Relaxed structures: ZrTiO4

In ZrTiO4, every Ti atom was replaced by Si, Ge, Nb or Hf. Each began in the structure of ZrTiO4, and the atoms and the lattice relaxed within its symmetry.

ZrTiO4 (Pmc21), unstable to distortion according to a learned potential, relaxed in PBE (VASP):
{"group": "Pmc2_1", "cell": {"a": 3.351, "b": 5.317, "c": 7.578}, "sites": [["O", "2a", 0, 0.1423, 0.6102], ["O", "2a", 0, 0.3587, 0.1462], ["O", "2b", 0.5, 0.079, 0.8521], ["O", "2b", 0.5, 0.3799, 0.3947], ["Ti", "2a", 0, 0.1177, 0.3247], ["Zr", "2b", 0.5, 0.3829, 0.6722]]}

ZrSiO4 (Pmc21), unstable to distortion according to a learned potential, relaxed in PBE (VASP):
{"group": "Pmc2_1", "cell": {"a": 3.038, "b": 5.078, "c": 8.604}, "sites": [["O", "2a", 0, 0.1433, 0.5555], ["O", "2a", 0, 0.3793, 0.1835], ["O", "2b", 0.5, 0.0035, 0.3148], ["O", "2b", 0.5, 0.4469, 0.4072], ["Si", "2a", 0, 0.2213, 0.3614], ["Zr", "2b", 0.5, 0.339, 0.6776]]}

ZrHfO4 (Pmc21), relaxed in PBE (VASP):
{"group": "Pmc2_1", "cell": {"a": 3.445, "b": 5.431, "c": 7.703}, "sites": [["Hf", "2a", 0, 0.1072, 0.3306], ["O", "2a", 0, 0.1352, 0.6085], ["O", "2a", 0, 0.3827, 0.1457], ["O", "2b", 0.5, 0.1164, 0.8553], ["O", "2b", 0.5, 0.3565, 0.3904], ["Zr", "2b", 0.5, 0.3918, 0.6695]]}

ZrGeO4 (Pmc21), held on the lattice of ZrTiO4, relaxed in PBE (VASP):
{"group": "Pmc2_1", "cell": {"a": 3.351, "b": 5.317, "c": 7.578}, "sites": [["Ge", "2a", 0, 0.1492, 0.3463], ["O", "2a", 0, 0.1618, 0.5858], ["O", "2a", 0, 0.3517, 0.1583], ["O", "2b", 0.5, 0.0362, 0.8284], ["O", "2b", 0.5, 0.4359, 0.4065], ["Zr", "2b", 0.5, 0.3825, 0.6745]]}
